Relaxed structures: ZrMoWO8

A uniaxial stress strained ZrMoWO8 along [010]. Positive strain is tensile. Indices refer to the conventional cell of the ordered crystal (Cm). The atoms and the rest of the lattice relaxed, so that the only stress is the imposed one.

ZrMoWO8 (Cm), relaxed in MS1 (VASP):
{"group": "Cm", "cell": {"a": 9.874, "b": 6.018, "c": 6.345, "beta": 97.53}, "sites": [["Mo", "2a", 0.1389, 0.5, 0.7101], ["O", "2a", 0.1098, 0.5, 0.4334], ["O", "2a", 0.1896, 0, 0.1913], ["O", "2a", 0.3186, 0.5, 0.7878], ["O", "2a", 0.367, 0, 0.5685], ["O", "4b", 0.078, 0.252, 0.8208], ["O", "4b", 0.4249, 0.2592, 0.1854], ["W", "2a", 0.3687, 0, 0.2937], ["Zr", "2a", 0.0016, 0, 0.0027]]}

ZrMoWO8 (Cm), -1.5% uniaxial strain along [010], relaxed in PBEsol (VASP):
{"group": "Cm", "cell": {"a": 9.764, "b": 5.929, "c": 6.431, "beta": 99.95}, "sites": [["Mo", "2a", 0.1276, 0.5, 0.7049], ["O", "2a", 0.1078, 0.5, 0.4277], ["O", "2a", 0.1908, 0, 0.2027], ["O", "2a", 0.3107, 0.5, 0.7895], ["O", "2a", 0.3843, 0, 0.5748], ["O", "4b", 0.0768, 0.2459, 0.8207], ["O", "4b", 0.4242, 0.2602, 0.1803], ["W", "2a", 0.3759, 0, 0.2976], ["Zr", "2a", 0.0009, 0, 0.0009]]}

ZrMoWO8 (Cm), -0.75% uniaxial strain along [010], relaxed in PBEsol (VASP):
{"group": "Cm", "cell": {"a": 9.741, "b": 5.974, "c": 6.397, "beta": 99.62}, "sites": [["Mo", "2a", 0.1273, 0.5, 0.7053], ["O", "2a", 0.1084, 0.5, 0.4271], ["O", "2a", 0.1913, 0, 0.2013], ["O", "2a", 0.3104, 0.5, 0.7903], ["O", "2a", 0.3834, 0, 0.5753], ["O", "4b", 0.0761, 0.2466, 0.8203], ["O", "4b", 0.4249, 0.2598, 0.181], ["W", "2a", 0.3764, 0, 0.2972], ["Zr", "2a", 0.0009, 0, 0.001]]}

ZrMoWO8 (Cm), +0.75% uniaxial strain along [010], relaxed in PBEsol (VASP):
{"group": "Cm", "cell": {"a": 9.689, "b": 6.064, "c": 6.292, "beta": 98.86}, "sites": [["Mo", "2a", 0.1277, 0.5, 0.7051], ["O", "2a", 0.1082, 0.5, 0.4224], ["O", "2a", 0.1907, 0, 0.2034], ["O", "2a", 0.3115, 0.5, 0.7871], ["O", "2a", 0.3829, 0, 0.5797], ["O", "4b", 0.0772, 0.2482, 0.8207], ["O", "4b", 0.4237, 0.259, 0.1811], ["W", "2a", 0.3764, 0, 0.2973], ["Zr", "2a", 0.0009, 0, 0.0014]]}

ZrMoWO8 (Cm), +0.75% uniaxial strain along [010], relaxed in MS1 (VASP):
{"group": "Cm", "cell": {"a": 9.831, "b": 6.066, "c": 6.316, "beta": 97.34}, "sites": [["Mo", "2a", 0.138, 0.5, 0.7102], ["O", "2a", 0.1088, 0.5, 0.4318], ["O", "2a", 0.1909, 0, 0.1893], ["O", "2a", 0.3183, 0.5, 0.7873], ["O", "2a", 0.3661, 0, 0.5695], ["O", "4b", 0.0773, 0.2532, 0.8209], ["O", "4b", 0.4255, 0.2593, 0.1863], ["W", "2a", 0.3705, 0, 0.294], ["Zr", "2a", 0.0017, 0, 0.0035]]}

ZrMoWO8 (Cm), +1.5% uniaxial strain along [010], relaxed in PBEsol (VASP):
{"group": "Cm", "cell": {"a": 9.665, "b": 6.109, "c": 6.242, "beta": 98.47}, "sites": [["Mo", "2a", 0.1278, 0.5, 0.7051], ["O", "2a", 0.1083, 0.5, 0.4203], ["O", "2a", 0.1906, 0, 0.2038], ["O", "2a", 0.312, 0.5, 0.7858], ["O", "2a", 0.3824, 0, 0.5816], ["O", "4b", 0.0775, 0.249, 0.8208], ["O", "4b", 0.4233, 0.2587, 0.1814], ["W", "2a", 0.3765, 0, 0.2973], ["Zr", "2a", 0.0009, 0, 0.0016]]}

ZrMoWO8 (Cm), +1.5% uniaxial strain along [010], other dimensions held, relaxed in PBEsol (VASP):
{"group": "Cm", "cell": {"a": 9.713, "b": 6.109, "c": 6.339, "beta": 99.21}, "sites": [["Mo", "2a", 0.1248, 0.5, 0.7084], ["O", "2a", 0.1093, 0.5, 0.428], ["O", "2a", 0.1946, 0, 0.1932], ["O", "2a", 0.308, 0.5, 0.7965], ["O", "2a", 0.3813, 0, 0.5733], ["O", "4b", 0.0726, 0.2493, 0.8198], ["O", "4b", 0.4282, 0.2584, 0.1825], ["W", "2a", 0.3794, 0, 0.2941], ["Zr", "2a", 0.001, 0, 0.0018]]}
